Relaxed structures: NiSi

One point defect at a time was put into NiSi: Si vacancy; Si-on-Ni antisite. The perfect cell has 32 atoms. Its lattice was held, and the atoms relaxed.

A neutral Si vacancy in NiSi (Pnma), 32-atom cell, relaxed in r2SCAN (VASP):
31
Lattice="-5.13 0 -5.5739 5.13 0 -5.5739 5.13 -6.6566 0" pbc="T T T"
Ni -0.04 -0.837 -10.079
Ni 2.509 -4.16 -9.431
Si 6.057 -5.813 -8.818
Si 0.851 -2.566 -8.788
Si 4.192 -4.16 -7.9
Si -0.908 -0.883 -7.895
Ni 7.724 -5.895 -7.302
Ni 2.596 -5.834 -7.299
Ni 2.596 -2.487 -7.299
Ni 5.15 -5.852 -6.645
Ni 0.091 -2.506 -6.602
Ni 5.15 -2.469 -6.645
Si 6.811 -4.16 -6.138
Si 1.646 -4.16 -6.013
Si -3.501 -0.822 -6.021
Si 1.629 -0.843 -6.021
Si 8.614 -5.818 -5.154
Si -1.646 -2.502 -5.154
Si 3.516 -5.798 -5.075
Si 3.516 -2.523 -5.075
Ni 5.153 -4.16 -4.603
Ni -0.066 -4.16 -4.525
Ni -0.04 -0.827 -4.505
Ni 2.543 -4.16 -3.845
Ni -2.611 -0.843 -3.846
Ni 2.519 -0.821 -3.846
Si 5.981 -5.754 -3.214
Si 0.927 -2.508 -3.244
Si -0.908 -0.781 -2.322
Ni 2.594 -2.426 -1.728
Ni 5.221 -5.814 -1.029

A neutral Si vacancy in NiSi (Pnma), 32-atom cell, relaxed in PBEsol (VASP):
31
Lattice="-5.1169 0 -5.5066 5.1169 0 -5.5066 5.1169 -6.7044 0" pbc="T T T"
Ni -0.049 -0.836 -9.97
Ni 2.492 -4.19 -9.304
Si 6.043 -5.854 -8.734
Si 0.849 -2.579 -8.706
Si 4.183 -4.19 -7.781
Si -0.904 -0.884 -7.773
Ni 2.597 -5.875 -7.22
Ni 7.72 -5.926 -7.226
Ni 2.597 -2.506 -7.22
Ni 5.147 -5.893 -6.553
Ni 5.147 -2.488 -6.553
Ni 0.089 -2.552 -6.523
Si 6.791 -4.19 -6.081
Si 1.621 -0.85 -5.978
Si -3.496 -0.826 -5.978
Si 1.655 -4.19 -5.949
Si 8.589 -5.858 -5.069
Si -1.645 -2.522 -5.069
Si 3.504 -5.845 -4.989
Si 3.504 -2.536 -4.989
Ni 5.126 -4.19 -4.553
Ni -0.074 -4.19 -4.476
Ni -0.049 -0.84 -4.463
Ni 2.543 -4.19 -3.77
Ni -2.614 -0.855 -3.79
Ni 2.503 -0.821 -3.79
Si 5.966 -5.801 -3.2
Si 0.926 -2.527 -3.227
Si -0.904 -0.792 -2.267
Ni 2.604 -2.455 -1.72
Ni 5.206 -5.828 -1.016

A neutral Si-on-Ni antisite in NiSi (Pnma), 32-atom cell, relaxed in r2SCAN (VASP):
32
Lattice="-5.13 0 -5.5739 5.13 0 -5.5739 5.13 -6.6566 0" pbc="T T T"
Ni -0.051 -0.873 -10.124
Ni 2.516 -4.141 -9.385
Si 5.936 -5.825 -8.916
Si 0.947 -2.475 -8.825
Si 4.216 -4.167 -7.901
Si -0.914 -0.826 -7.901
Ni 2.592 -5.825 -7.32
Si 7.724 -5.825 -7.303
Ni 2.618 -2.516 -7.308
Ni 5.213 -5.825 -6.667
Ni 0.043 -2.467 -6.616
Ni 5.173 -2.526 -6.616
Si 1.637 -4.17 -6.049
Si 6.798 -4.081 -5.961
Si 1.668 -0.912 -5.961
Si -3.493 -0.822 -6.049
Si 3.492 -5.825 -5.175
Si -1.664 -2.465 -5.114
Si 3.466 -2.527 -5.114
Si 8.644 -5.825 -4.971
Ni 5.079 -4.175 -4.524
Ni -0.051 -4.12 -4.55
Ni -0.051 -0.817 -4.524
Ni 2.534 -4.216 -3.829
Ni 2.516 -0.851 -3.812
Ni -2.596 -0.777 -3.829
Si 0.947 -2.517 -3.251
Si 6.027 -5.825 -3.231
Si 4.277 -4.066 -2.365
Si -0.853 -0.927 -2.365
Ni 2.618 -2.476 -1.734
Ni 5.073 -5.825 -1.076

A neutral Si-on-Ni antisite in NiSi (Pnma), 32-atom cell, relaxed in PBEsol (VASP):
32
Lattice="-5.1169 0 -5.5066 5.1169 0 -5.5066 5.1169 -6.7044 0" pbc="T T T"
Ni -0.064 -0.878 -10.016
Ni 2.499 -4.169 -9.259
Si 5.912 -5.866 -8.835
Si 0.942 -2.489 -8.742
Si 4.205 -4.195 -7.781
Si -0.912 -0.833 -7.781
Ni 2.595 -5.866 -7.243
Si 7.726 -5.866 -7.249
Ni 2.619 -2.523 -7.229
Ni 5.21 -5.866 -6.574
Ni 0.053 -2.481 -6.523
Ni 5.17 -2.547 -6.523
Si 1.634 -4.198 -5.999
Si -3.483 -0.83 -5.999
Si 6.781 -4.121 -5.909
Si 1.665 -0.908 -5.909
Si 3.481 -5.866 -5.095
Si -1.662 -2.481 -5.026
Si 3.454 -2.547 -5.026
Si 8.612 -5.866 -4.891
Ni -0.064 -4.15 -4.509
Ni 5.057 -4.206 -4.48
Ni -0.06 -0.822 -4.48
Ni 2.52 -4.252 -3.766
Ni 2.499 -0.859 -3.752
Ni -2.597 -0.777 -3.766
Si 6.011 -5.866 -3.214
Si 0.942 -2.539 -3.235
Si 4.276 -4.091 -2.313
Si -0.841 -0.938 -2.313
Ni 2.619 -2.505 -1.722
Ni 5.072 -5.866 -1.051
